Orthorhombic TiNbSi2 from first principles

The starting structure is that of TiSi (Pmm2), with 1/2 of the Ti replaced by Nb in one ordered arrangement.

The geometry is from PBEsol (420 eV cutoff) under symmetry constraints. Values from the machine-learned potential PET-MAD-S 1.6 follow a separate relaxation.

Computing times, on virtual CPUs of a shared Intel Xeon (Granite Rapids) server
Method | k-points | One run
PBEsol | 12×12×12 | 79 s on 1 CPU
r2SCAN | 12×12×12 | 1.9 min on 1 CPU
PET-MAD-S 1.6 | n/a | under 1 s on 1 CPU
One run is the wall time to compute the 4-atom cell from scratch, at fixed geometry with those k-points, plus any analysis of its bands, orbitals and charges, which differs between methods.

The density of states is a broadened average over interpolated bands, and can be 20% or more from the value at the Fermi level itself. The Fermi velocity is from interpolated bands, which at times puts it 10 to 20% too low.

data_TiNbSi2
_symmetry_space_group_name_H-M 'Immm'
_symmetry_Int_Tables_number 71
_cell_length_a 3.537
_cell_length_b 4.479
_cell_length_c 7.504
_cell_angle_alpha 90
_cell_angle_beta 90
_cell_angle_gamma 90
loop_
_atom_site_label
_atom_site_fract_x
_atom_site_fract_y
_atom_site_fract_z
Si1 0 0.5 0.2456
Ti1 0 0 0.5
Nb1 0 0 0

At 0 K, PBEsol finds no imaginary vibration at the zone centre, though PET-MAD-S 1.6 finds it unstable, with imaginary vibration at the zone centre (down to 73i cm⁻¹).

Property | Method and value
Formation energy (eV/atom) | PBEsol gives −0.537, PET-MAD-S 1.6 gives −0.429
Volume per atom (Å³) | PBEsol gives 14.86, PET-MAD-S 1.6 gives 15.11
Density of states at E_F (states/eV per atom) | PBEsol gives 0.49
Highest phonon at Γ (cm⁻¹) | PBEsol gives 390, PET-MAD-S 1.6 gives 375
Mean Fermi velocity (10⁵ m/s) | PBEsol gives 5.3

It has no band gap in PBEsol, and the states at the Fermi level are mainly Ti d and Nb d.